Relaxed structures: ScZrTe

In ScZrTe, one Sc atom in 8 was replaced by In, Hf or W. All runs used one cell of 24 atoms, in which the atoms and the lattice relaxed.

ScZrTe (P4/nmm), relaxed in r2SCAN:
{"group": "P4/nmm", "origin": 2, "cell": {"a": 4.114, "c": 8.074}, "sites": [["Sc", "2c", 0.25, 0.25, 0.3631], ["Te", "2c", 0.25, 0.25, 0.7243], ["Zr", "2a", 0.25, 0.75, 0]]}

ScZrTe (P4/nmm), relaxed in PBEsol:
{"group": "P4/nmm", "origin": 2, "cell": {"a": 4.074, "c": 7.945}, "sites": [["Sc", "2c", 0.25, 0.25, 0.3607], ["Te", "2c", 0.25, 0.25, 0.7242], ["Zr", "2a", 0.25, 0.75, 0]]}

ScZrTe (P4/nmm), relaxed in HSE06:
{"group": "P4/nmm", "origin": 2, "cell": {"a": 4.1, "c": 8.031}, "sites": [["Sc", "2c", 0.25, 0.25, 0.3644], ["Te", "2c", 0.25, 0.25, 0.7272], ["Zr", "2a", 0.25, 0.75, 0]]}

ScZrTe (P4/nmm), relaxed in HISS:
{"group": "P4/nmm", "origin": 2, "cell": {"a": 4.102, "c": 8.012}, "sites": [["Sc", "2c", 0.25, 0.25, 0.3647], ["Te", "2c", 0.25, 0.25, 0.728], ["Zr", "2a", 0.25, 0.75, 0]]}

In substituting for Sc in ScZrTe (P4/nmm), 1 in 8, relaxed in r2SCAN:
{"group": "I4mm", "cell": {"a": 8.379, "c": 15.971}, "sites": [["In", "2a", 0, 0, 0.1703], ["Sc", "2a", 0, 0, 0.6804], ["Sc", "4b", 0, 0.5, 0.1782], ["Sc", "8c", 0.2469, 0.2469, 0.8219], ["Te", "2a", 0, 0, 0.3718], ["Te", "2a", 0, 0, 0.8623], ["Te", "4b", 0, 0.5, 0.3599], ["Te", "8c", 0.2402, 0.2402, 0.6379], ["Zr", "8d", 0, 0.2507, 0.9994], ["Zr", "8d", 0, 0.2528, 0.5004]]}

In substituting for Sc in ScZrTe (P4/nmm), 1 in 8, relaxed in PBEsol:
{"group": "I4mm", "cell": {"a": 8.279, "c": 15.76}, "sites": [["In", "2a", 0, 0, 0.1721], ["Sc", "2a", 0, 0, 0.6795], ["Sc", "4b", 0, 0.5, 0.1778], ["Sc", "8c", 0.2483, 0.2483, 0.8221], ["Te", "2a", 0, 0, 0.3716], ["Te", "2a", 0, 0, 0.862], ["Te", "4b", 0, 0.5, 0.3603], ["Te", "8c", 0.2402, 0.2402, 0.6374], ["Zr", "8d", 0, 0.2501, 0], ["Zr", "8d", 0, 0.2532, 0.5001]]}

In substituting for Sc in ScZrTe (P4/nmm), 1 in 8, relaxed in HSE06:
{"group": "I4mm", "cell": {"a": 8.334, "c": 15.95}, "sites": [["In", "2a", 0, 0, 0.1738], ["Sc", "2a", 0, 0, 0.6811], ["Sc", "4b", 0, 0.5, 0.18], ["Sc", "8c", 0.2494, 0.2494, 0.82], ["Te", "2a", 0, 0, 0.3736], ["Te", "2a", 0, 0, 0.8641], ["Te", "4b", 0, 0.5, 0.3623], ["Te", "8c", 0.2404, 0.2404, 0.6356], ["Zr", "8d", 0, 0.2509, 0.9999], ["Zr", "8d", 0, 0.2527, 0.5002]]}

In substituting for Sc in ScZrTe (P4/nmm), 1 in 8, relaxed in HISS:
{"group": "I4mm", "cell": {"a": 8.341, "c": 15.9}, "sites": [["In", "2a", 0, 0, 0.1721], ["Sc", "2a", 0, 0, 0.6808], ["Sc", "4b", 0, 0.5, 0.1801], ["Sc", "8c", 0.2492, 0.2492, 0.8201], ["Te", "2a", 0, 0, 0.3737], ["Te", "2a", 0, 0, 0.8644], ["Te", "4b", 0, 0.5, 0.3623], ["Te", "8c", 0.2403, 0.2403, 0.6357], ["Zr", "8d", 0, 0.2511, 0], ["Zr", "8d", 0, 0.2526, 0.5002]]}

Hf substituting for Sc in ScZrTe (P4/nmm), 1 in 8, relaxed in r2SCAN:
{"group": "I4mm", "cell": {"a": 8.225, "c": 16.066}, "sites": [["Hf", "2a", 0, 0, 0.1797], ["Sc", "2a", 0, 0, 0.6809], ["Sc", "4b", 0, 0.5, 0.1805], ["Sc", "8c", 0.2479, 0.2479, 0.3184], ["Te", "2a", 0, 0, 0.3623], ["Te", "2a", 0, 0, 0.8612], ["Te", "4b", 0, 0.5, 0.3615], ["Te", "8c", 0.2497, 0.2497, 0.6385], ["Zr", "8d", 0, 0.249, 0.0009], ["Zr", "8d", 0, 0.2507, 0.5001]]}

Hf substituting for Sc in ScZrTe (P4/nmm), 1 in 8, relaxed in PBEsol:
{"group": "I4mm", "cell": {"a": 8.145, "c": 15.83}, "sites": [["Hf", "2a", 0, 0, 0.1782], ["Sc", "2a", 0, 0, 0.6801], ["Sc", "4b", 0, 0.5, 0.1796], ["Sc", "8c", 0.2484, 0.2484, 0.3196], ["Te", "2a", 0, 0, 0.362], ["Te", "2a", 0, 0, 0.8614], ["Te", "4b", 0, 0.5, 0.3616], ["Te", "8c", 0.2494, 0.2494, 0.6385], ["Zr", "8d", 0, 0.2492, 0.0009], ["Zr", "8d", 0, 0.2506, 0.5]]}

Hf substituting for Sc in ScZrTe (P4/nmm), 1 in 8, relaxed in HSE06:
{"group": "I4mm", "cell": {"a": 8.198, "c": 15.985}, "sites": [["Hf", "2a", 0, 0, 0.1808], ["Sc", "2a", 0, 0, 0.6816], ["Sc", "4b", 0, 0.5, 0.1812], ["Sc", "8c", 0.2479, 0.2479, 0.3177], ["Te", "2a", 0, 0, 0.3638], ["Te", "2a", 0, 0, 0.8626], ["Te", "4b", 0, 0.5, 0.3629], ["Te", "8c", 0.2496, 0.2496, 0.637], ["Zr", "8d", 0, 0.2491, 0.0009], ["Zr", "8d", 0, 0.2508, 0.5002]]}

Hf substituting for Sc in ScZrTe (P4/nmm), 1 in 8, relaxed in HISS:
{"group": "I4mm", "cell": {"a": 8.198, "c": 15.953}, "sites": [["Hf", "2a", 0, 0, 0.1811], ["Sc", "2a", 0, 0, 0.6819], ["Sc", "4b", 0, 0.5, 0.1813], ["Sc", "8c", 0.2477, 0.2477, 0.3175], ["Te", "2a", 0, 0, 0.3642], ["Te", "2a", 0, 0, 0.8629], ["Te", "4b", 0, 0.5, 0.3633], ["Te", "8c", 0.2497, 0.2497, 0.6367], ["Zr", "8d", 0, 0.249, 0.0008], ["Zr", "8d", 0, 0.2508, 0.5001]]}

W substituting for Sc in ScZrTe (P4/nmm), 1 in 8, relaxed in r2SCAN:
{"group": "I4mm", "cell": {"a": 8.273, "c": 15.999}, "sites": [["Sc", "2a", 0, 0, 0.6834], ["Sc", "4b", 0, 0.5, 0.1809], ["Sc", "8c", 0.2464, 0.2464, 0.8215], ["Te", "2a", 0, 0, 0.3628], ["Te", "2a", 0, 0, 0.8624], ["Te", "4b", 0, 0.5, 0.3617], ["Te", "8c", 0.2494, 0.2494, 0.1419], ["W", "2a", 0, 0, 0.128], ["Zr", "8d", 0, 0.2487, 0.5033], ["Zr", "8d", 0, 0.2506, 0.0028]]}

W substituting for Sc in ScZrTe (P4/nmm), 1 in 8, relaxed in PBEsol:
{"group": "I4mm", "cell": {"a": 8.172, "c": 15.757}, "sites": [["Sc", "2a", 0, 0, 0.6824], ["Sc", "4b", 0, 0.5, 0.1799], ["Sc", "8c", 0.2478, 0.2478, 0.8216], ["Te", "2a", 0, 0, 0.3616], ["Te", "2a", 0, 0, 0.8623], ["Te", "4b", 0, 0.5, 0.3616], ["Te", "8c", 0.2498, 0.2498, 0.1415], ["W", "2a", 0, 0, 0.135], ["Zr", "8d", 0, 0.2495, 0.5027], ["Zr", "8d", 0, 0.2499, 0.0031]]}

W substituting for Sc in ScZrTe (P4/nmm), 1 in 8, relaxed in HSE06:
{"group": "I4mm", "cell": {"a": 8.235, "c": 15.918}, "sites": [["Sc", "2a", 0, 0, 0.6841], ["Sc", "4b", 0, 0.5, 0.1819], ["Sc", "8c", 0.2472, 0.2472, 0.8205], ["Te", "2a", 0, 0, 0.3641], ["Te", "2a", 0, 0, 0.8634], ["Te", "4b", 0, 0.5, 0.3631], ["Te", "8c", 0.2494, 0.2494, 0.1406], ["W", "2a", 0, 0, 0.1302], ["Zr", "8d", 0, 0.249, 0.5033], ["Zr", "8d", 0, 0.2503, 0.0027]]}

W substituting for Sc in ScZrTe (P4/nmm), 1 in 8, relaxed in HISS:
{"group": "I4mm", "cell": {"a": 8.24, "c": 15.867}, "sites": [["Sc", "2a", 0, 0, 0.6841], ["Sc", "4b", 0, 0.5, 0.1821], ["Sc", "8c", 0.2466, 0.2466, 0.8207], ["Te", "2a", 0, 0, 0.3637], ["Te", "2a", 0, 0, 0.8638], ["Te", "4b", 0, 0.5, 0.3632], ["Te", "8c", 0.2492, 0.2492, 0.1404], ["W", "2a", 0, 0, 0.1304], ["Zr", "8d", 0, 0.2488, 0.503], ["Zr", "8d", 0, 0.2504, 0.0026]]}
